Relaxed structures: Hf2ZrNbN4

In Hf2ZrNbN4, one Zr atom in 4 was replaced by Ti, W or Pb. All runs used one cell of 32 atoms, in which the atoms and the lattice relaxed.

Hf2ZrNbN4 (P-6m2), relaxed in r2SCAN-L (VASP):
{"group": "P-6m2", "cell": {"a": 3.104, "c": 11.02}, "sites": [["Hf", "2h", "1/3", "2/3", 0.2494], ["N", "2i", "2/3", "1/3", 0.1282], ["N", "2i", "2/3", "1/3", 0.3786], ["Nb", "1b", 0, 0, 0.5], ["Zr", "1a", 0, 0, 0]]}

Hf2ZrNbN4 (P-6m2), relaxed in r2SCAN+SOC (our DFT code):
{"group": "P-6m2", "cell": {"a": 3.102, "c": 10.997}, "sites": [["Hf", "2h", "1/3", "2/3", 0.2493], ["N", "2i", "2/3", "1/3", 0.1279], ["N", "2i", "2/3", "1/3", 0.379], ["Nb", "1b", 0, 0, 0.5], ["Zr", "1a", 0, 0, 0]]}

Hf2ZrNbN4 (P-6m2), relaxed in HSEsol (our DFT code):
{"group": "P-6m2", "cell": {"a": 3.077, "c": 10.864}, "sites": [["Hf", "2i", "2/3", "1/3", 0.2492], ["N", "2h", "1/3", "2/3", 0.1268], ["N", "2h", "1/3", "2/3", 0.3794], ["Nb", "1b", 0, 0, 0.5], ["Zr", "1a", 0, 0, 0]]}

Hf2ZrNbN4 (P-6m2), relaxed in HSE06 (our DFT code):
{"group": "P-6m2", "cell": {"a": 3.096, "c": 10.931}, "sites": [["Hf", "2h", "1/3", "2/3", 0.2491], ["N", "2i", "2/3", "1/3", 0.1266], ["N", "2i", "2/3", "1/3", 0.3794], ["Nb", "1b", 0, 0, 0.5], ["Zr", "1a", 0, 0, 0]]}

Ti substituting for Zr in Hf2ZrNbN4 (P-6m2), 1 in 4, relaxed in r2SCAN (our DFT code):
{"group": "P-6m2", "cell": {"a": 6.177, "c": 10.964}, "sites": [["Hf", "2i", "2/3", "1/3", 0.2481], ["Hf", "6n", 0.1664, 0.3328, 0.2478], ["N", "2h", "1/3", "2/3", 0.1266], ["N", "2h", "1/3", "2/3", 0.3786], ["N", "6n", 0.3266, 0.1633, 0.1251], ["N", "6n", 0.334, 0.167, 0.3782], ["Nb", "1b", 0, 0, 0.5], ["Nb", "3k", 0.5001, 0.0002, 0.5], ["Ti", "1a", 0, 0, 0], ["Zr", "3j", 0.5004, 0.0008, 0]]}

Ti substituting for Zr in Hf2ZrNbN4 (P-6m2), 1 in 4, relaxed in PBEsol (our DFT code):
{"group": "P-6m2", "cell": {"a": 6.143, "c": 10.875}, "sites": [["Hf", "2i", "2/3", "1/3", 0.2482], ["Hf", "6n", 0.1663, 0.3326, 0.2481], ["N", "2h", "1/3", "2/3", 0.1267], ["N", "2h", "1/3", "2/3", 0.3792], ["N", "6n", 0.3265, 0.1633, 0.1249], ["N", "6n", 0.3341, 0.1671, 0.3788], ["Nb", "1b", 0, 0, 0.5], ["Nb", "3k", 0.5001, 0.0002, 0.5], ["Ti", "1a", 0, 0, 0], ["Zr", "3j", 0.5002, 0.0004, 0]]}

Ti substituting for Zr in Hf2ZrNbN4 (P-6m2), 1 in 4, relaxed in r2SCAN-L (VASP):
{"group": "P-6m2", "cell": {"a": 6.18, "c": 10.979}, "sites": [["Hf", "2i", "2/3", "1/3", 0.2481], ["Hf", "6n", 0.1664, 0.3327, 0.2479], ["N", "2h", "1/3", "2/3", 0.127], ["N", "2h", "1/3", "2/3", 0.3782], ["N", "6n", 0.3266, 0.1633, 0.1254], ["N", "6n", 0.334, 0.167, 0.3778], ["Nb", "1b", 0, 0, 0.5], ["Nb", "3k", 0.5001, 0.0002, 0.5], ["Ti", "1a", 0, 0, 0], ["Zr", "3j", 0.5004, 0.0008, 0]]}

Ti substituting for Zr in Hf2ZrNbN4 (P-6m2), 1 in 4, relaxed in r2SCAN+SOC (our DFT code):
{"group": "P-6m2", "cell": {"a": 6.176, "c": 10.957}, "sites": [["Hf", "2i", "2/3", "1/3", 0.2481], ["Hf", "6n", 0.1664, 0.3328, 0.2478], ["N", "2h", "1/3", "2/3", 0.1267], ["N", "2h", "1/3", "2/3", 0.3785], ["N", "6n", 0.3266, 0.1633, 0.1251], ["N", "6n", 0.334, 0.167, 0.3782], ["Nb", "1b", 0, 0, 0.5], ["Nb", "3k", 0.5001, 0.0002, 0.5], ["Ti", "1a", 0, 0, 0], ["Zr", "3j", 0.5004, 0.0008, 0]]}

Ti substituting for Zr in Hf2ZrNbN4 (P-6m2), 1 in 4, relaxed in HSEsol (our DFT code):
{"group": "P-6m2", "cell": {"a": 6.125, "c": 10.826}, "sites": [["Hf", "2i", "2/3", "1/3", 0.2477], ["Hf", "6n", 0.1666, 0.3331, 0.2478], ["N", "2h", "1/3", "2/3", 0.1258], ["N", "2h", "1/3", "2/3", 0.3789], ["N", "6n", 0.3254, 0.1627, 0.1239], ["N", "6n", 0.3343, 0.1671, 0.3786], ["Nb", "1b", 0, 0, 0.5], ["Nb", "3k", 0.5004, 0.0007, 0.5], ["Ti", "1a", 0, 0, 0], ["Zr", "3j", 0.5002, 0.0004, 0]]}

Ti substituting for Zr in Hf2ZrNbN4 (P-6m2), 1 in 4, relaxed in HSE06 (our DFT code):
{"group": "P-6m2", "cell": {"a": 6.163, "c": 10.894}, "sites": [["Hf", "2i", "2/3", "1/3", 0.2478], ["Hf", "6n", 0.1666, 0.3332, 0.2477], ["N", "2h", "1/3", "2/3", 0.1256], ["N", "2h", "1/3", "2/3", 0.3789], ["N", "6n", 0.3257, 0.1628, 0.1239], ["N", "6n", 0.3342, 0.1671, 0.3786], ["Nb", "1b", 0, 0, 0.5], ["Nb", "3k", 0.5004, 0.0007, 0.5], ["Ti", "1a", 0, 0, 0], ["Zr", "3j", 0.5003, 0.0006, 0]]}

W substituting for Zr in Hf2ZrNbN4 (P-6m2), 1 in 4, relaxed in r2SCAN (our DFT code):
{"group": "P-6m2", "cell": {"a": 6.153, "c": 11.05}, "sites": [["Hf", "2i", "2/3", "1/3", 0.2484], ["Hf", "6n", 0.1667, 0.3335, 0.25], ["N", "2h", "1/3", "2/3", 0.1271], ["N", "2h", "1/3", "2/3", 0.3794], ["N", "6n", 0.3222, 0.1611, 0.1252], ["N", "6n", 0.3355, 0.1678, 0.3785], ["Nb", "1b", 0, 0, 0.5], ["Nb", "3k", 0.5003, 0.0007, 0.5], ["W", "1a", 0, 0, 0], ["Zr", "3j", 0.0015, 0.5007, 0]]}

W substituting for Zr in Hf2ZrNbN4 (P-6m2), 1 in 4, relaxed in PBEsol (our DFT code):
{"group": "P-6m2", "cell": {"a": 6.12, "c": 10.955}, "sites": [["Hf", "2i", "2/3", "1/3", 0.2483], ["Hf", "6n", 0.1667, 0.3334, 0.2503], ["N", "2h", "1/3", "2/3", 0.1272], ["N", "2h", "1/3", "2/3", 0.3799], ["N", "6n", 0.322, 0.161, 0.1248], ["N", "6n", 0.3356, 0.1678, 0.3789], ["Nb", "1b", 0, 0, 0.5], ["Nb", "3k", 0.5003, 0.0006, 0.5], ["W", "1a", 0, 0, 0], ["Zr", "3j", 0.0018, 0.5009, 0]]}

W substituting for Zr in Hf2ZrNbN4 (P-6m2), 1 in 4, relaxed in r2SCAN-L (VASP):
{"group": "P-6m2", "cell": {"a": 6.157, "c": 11.07}, "sites": [["Hf", "2i", "2/3", "1/3", 0.2486], ["Hf", "6n", 0.1667, 0.3334, 0.2502], ["N", "2h", "1/3", "2/3", 0.1275], ["N", "2h", "1/3", "2/3", 0.379], ["N", "6n", 0.3229, 0.1615, 0.1259], ["N", "6n", 0.3355, 0.1677, 0.3781], ["Nb", "1b", 0, 0, 0.5], ["Nb", "3k", 0.5003, 0.0006, 0.5], ["W", "1a", 0, 0, 0], ["Zr", "3j", 0.0013, 0.5007, 0]]}

W substituting for Zr in Hf2ZrNbN4 (P-6m2), 1 in 4, relaxed in r2SCAN+SOC (our DFT code):
{"group": "P-6m2", "cell": {"a": 6.151, "c": 11.045}, "sites": [["Hf", "2i", "2/3", "1/3", 0.2484], ["Hf", "6n", 0.1667, 0.3335, 0.25], ["N", "2h", "1/3", "2/3", 0.1272], ["N", "2h", "1/3", "2/3", 0.3793], ["N", "6n", 0.3223, 0.1611, 0.1254], ["N", "6n", 0.3356, 0.1678, 0.3784], ["Nb", "1b", 0, 0, 0.5], ["Nb", "3k", 0.5004, 0.0007, 0.5], ["W", "1a", 0, 0, 0], ["Zr", "3j", 0.0015, 0.5007, 0]]}

W substituting for Zr in Hf2ZrNbN4 (P-6m2), 1 in 4, relaxed in HSEsol (our DFT code):
{"group": "P-6m2", "cell": {"a": 6.099, "c": 10.92}, "sites": [["Hf", "2i", "2/3", "1/3", 0.2481], ["Hf", "6n", 0.1666, 0.3331, 0.2502], ["N", "2h", "1/3", "2/3", 0.1267], ["N", "2h", "1/3", "2/3", 0.3799], ["N", "6n", 0.3226, 0.1613, 0.1248], ["N", "6n", 0.3358, 0.1679, 0.379], ["Nb", "1b", 0, 0, 0.5], ["Nb", "3k", 0.5004, 0.0007, 0.5], ["W", "1a", 0, 0, 0], ["Zr", "3j", 0.0018, 0.5009, 0]]}

W substituting for Zr in Hf2ZrNbN4 (P-6m2), 1 in 4, relaxed in HSE06 (our DFT code):
{"group": "P-6m2", "cell": {"a": 6.136, "c": 10.992}, "sites": [["Hf", "2i", "2/3", "1/3", 0.2482], ["Hf", "6n", 0.1666, 0.3331, 0.2501], ["N", "2h", "1/3", "2/3", 0.1265], ["N", "2h", "1/3", "2/3", 0.3799], ["N", "6n", 0.3226, 0.1613, 0.1248], ["N", "6n", 0.3358, 0.1679, 0.3791], ["Nb", "1b", 0, 0, 0.5], ["Nb", "3k", 0.5004, 0.0007, 0.5], ["W", "1a", 0, 0, 0], ["Zr", "3j", 0.0017, 0.5009, 0]]}

Pb substituting for Zr in Hf2ZrNbN4 (P-6m2), 1 in 4, relaxed in r2SCAN (our DFT code):
{"group": "P-6m2", "cell": {"a": 6.256, "c": 11.1}, "sites": [["Hf", "2i", "2/3", "1/3", 0.2573], ["Hf", "6n", 0.164, 0.3279, 0.2507], ["N", "2h", "1/3", "2/3", 0.1302], ["N", "2h", "1/3", "2/3", 0.38], ["N", "6n", 0.3304, 0.1652, 0.382], ["N", "6n", 0.3578, 0.1789, 0.1394], ["Nb", "1b", 0, 0, 0.5], ["Nb", "3k", 0.0023, 0.5011, 0.5], ["Pb", "1a", 0, 0, 0], ["Zr", "3j", 0.5018, 0.0035, 0]]}

Pb substituting for Zr in Hf2ZrNbN4 (P-6m2), 1 in 4, relaxed in PBEsol (our DFT code):
{"group": "P-6m2", "cell": {"a": 6.221, "c": 10.998}, "sites": [["Hf", "2i", "2/3", "1/3", 0.258], ["Hf", "6n", 0.1657, 0.3314, 0.2512], ["N", "2h", "1/3", "2/3", 0.1291], ["N", "2h", "1/3", "2/3", 0.3805], ["N", "6n", 0.3302, 0.1651, 0.3824], ["N", "6n", 0.3559, 0.178, 0.1383], ["Nb", "1b", 0, 0, 0.5], ["Nb", "3k", 0.0016, 0.5008, 0.5], ["Pb", "1a", 0, 0, 0], ["Zr", "3j", 0.502, 0.004, 0]]}

Pb substituting for Zr in Hf2ZrNbN4 (P-6m2), 1 in 4, relaxed in r2SCAN-L (VASP):
{"group": "P-6m2", "cell": {"a": 6.257, "c": 11.12}, "sites": [["Hf", "2i", "2/3", "1/3", 0.2575], ["Hf", "6n", 0.1644, 0.3288, 0.2509], ["N", "2h", "1/3", "2/3", 0.1306], ["N", "2h", "1/3", "2/3", 0.3797], ["N", "6n", 0.3304, 0.1652, 0.3817], ["N", "6n", 0.3569, 0.1785, 0.1399], ["Nb", "1b", 0, 0, 0.5], ["Nb", "3k", 0.0021, 0.501, 0.5], ["Pb", "1a", 0, 0, 0], ["Zr", "3j", 0.5018, 0.0036, 0]]}

Pb substituting for Zr in Hf2ZrNbN4 (P-6m2), 1 in 4, relaxed in r2SCAN+SOC (our DFT code):
{"group": "P-6m2", "cell": {"a": 6.253, "c": 11.104}, "sites": [["Hf", "2i", "2/3", "1/3", 0.2575], ["Hf", "6n", 0.1638, 0.3276, 0.2507], ["N", "2h", "1/3", "2/3", 0.1304], ["N", "2h", "1/3", "2/3", 0.3799], ["N", "6n", 0.3304, 0.1652, 0.382], ["N", "6n", 0.3584, 0.1792, 0.14], ["Nb", "1b", 0, 0, 0.5], ["Nb", "3k", 0.0024, 0.5012, 0.5], ["Pb", "1a", 0, 0, 0], ["Zr", "3j", 0.5017, 0.0033, 0]]}

Pb substituting for Zr in Hf2ZrNbN4 (P-6m2), 1 in 4, relaxed in HSEsol (our DFT code):
{"group": "P-6m2", "cell": {"a": 6.209, "c": 10.947}, "sites": [["Hf", "2i", "2/3", "1/3", 0.258], ["Hf", "6n", 0.1634, 0.3267, 0.2498], ["N", "2h", "1/3", "2/3", 0.1294], ["N", "2h", "1/3", "2/3", 0.3804], ["N", "6n", 0.33, 0.165, 0.3822], ["N", "6n", 0.3597, 0.1799, 0.1381], ["Nb", "1b", 0, 0, 0.5], ["Nb", "3k", 0.0032, 0.5016, 0.5], ["Pb", "1a", 0, 0, 0], ["Zr", "3j", 0.5017, 0.0033, 0]]}

Pb substituting for Zr in Hf2ZrNbN4 (P-6m2), 1 in 4, relaxed in HSE06 (our DFT code):
{"group": "P-6m2", "cell": {"a": 6.25, "c": 11.018}, "sites": [["Hf", "2i", "2/3", "1/3", 0.2579], ["Hf", "6n", 0.1626, 0.3251, 0.2495], ["N", "2h", "1/3", "2/3", 0.1295], ["N", "2h", "1/3", "2/3", 0.3804], ["N", "6n", 0.33, 0.165, 0.3821], ["N", "6n", 0.3609, 0.1804, 0.1382], ["Nb", "1b", 0, 0, 0.5], ["Nb", "3k", 0.0035, 0.5018, 0.5], ["Pb", "1a", 0, 0, 0], ["Zr", "3j", 0.5016, 0.0032, 0]]}
